Crystal record: KMnGaF6 (Imma)

The starting structure is that of KNiAlF6 (Imma), with Ni replaced by Mn, and Al replaced by Ga.

VASP relaxed the atoms and the lattice in PBE+U, with PBE PAW potentials (F, K_sv, Mn_pv, Ga_d), a 520 eV cutoff, Gaussian smearing of 0.05 eV, U = 3.9 eV on Mn d and 4×4×4 k-points along the computed cell's own vectors. r2SCAN was run once at that geometry, with no U, from the same starting spins. The spins are collinear and spin–orbit coupling is left out, so no moment has an orbital part. An atom's moment is the part within a sphere round it, so the atoms' moments needn't add up to the cell's. In a test, such moments on V to Ni lay typically 0.2 to 0.4 μB from measured ordered moments. In a test, a search of spin orders like the one below ended with antiparallel spins for three in four known antiferromagnets, and with parallel ones for seven in eight ferromagnets.

Computing times, on virtual CPUs of a shared server
Method | k-points | Work | Runs | Total CPU time
PBE+U (VASP) | 4×4×4 | 1 cell of 18 atoms, relaxed | 5 | 1.9 h
r2SCAN (VASP) | 4×4×4 | 1 cell of 18 atoms, fixed geometry | 1 | 58 min
A total includes any relaxation, mostly from another method's geometry, and further runs for band edges, spin states, other properties or references, whose cells and meshes can differ.

A machine-learned potential finds that the relaxed structure, once disturbed, distorts and gains about 9 meV per atom or more. The PBE+U formation energy is against the pure elements, each relaxed by the same method but with no U on Mn. It includes the fitted corrections of Wang et al. (2021) that the Materials Project uses: −0.462 eV for each F and −1.668 eV for each Mn. In a test on known compounds, such values lay typically 0.05 eV per atom from measured enthalpies, and over 0.18 in one case of ten. It doesn't show whether the crystal is stable against other compounds.

The crystal is orthorhombic (Imma). Its 18-atom cell in fractional coordinates:
a, b, c = 7.469, 7.469, 7.469 Å; α, β, γ = 119.34°, 120.77°, 89.91°
F 0.5469 0.7969 0.75
F 0.1566 0.4066 0.75
F 0.5619 0.8423 0.1508
F 0.1916 0.4111 0.3492
F 0.1916 0.8423 0.7805
F 0.5619 0.4111 0.7195
F 0.4531 0.2031 0.25
F 0.8434 0.5934 0.25
F 0.4381 0.1577 0.8492
F 0.8084 0.5889 0.6508
F 0.8084 0.1577 0.2195
F 0.4381 0.5889 0.2805
K 0.1034 0.8534 0.25
K 0.8966 0.1466 0.75
Mn 0 0.5 0.5
Mn 0.5 0.5 0
Ga 0.5 0.5 0.5
Ga 0.5 0 0

Spin moments in μB, in the same order of atoms:
PBE+U: 0.00 0.00 −0.02 0.02 0.02 −0.02 0.00 0.00 −0.02 0.02 0.02 −0.02 0.00 0.00 4.67 −4.67 0.00 0.00
r2SCAN: 0.00 0.00 −0.02 0.02 0.02 −0.02 0.00 0.00 −0.02 0.02 0.02 −0.02 0.00 0.00 4.62 −4.62 0.00 0.00

Property | Method and value
Net spin moment of the 18-atom cell | PBE+U gives 0.00 μB, r2SCAN gives 0.00 μB
Formation energy | PBE+U gives −3.008 eV/atom
Volume | PBE+U gives 16.35 Å³ per atom

In PBE+U the state given has antiparallel spins that cancel, and a gap at the computed k-points. Its spins started with sizes of 5 μB on Mn. The crystal was first relaxed from a start with parallel spins, and one other pattern of signs was then tried at that geometry. That lay 6 meV per atom of Mn below the first state, so it was relaxed in its turn and is the one given. The first had parallel spins, with a net moment of 10.00 μB for this cell. So small a difference leaves the true order open. The relaxation kept the symmetry of the atoms and their starting spins. Any distortions of under 0.02 Å were then averaged out.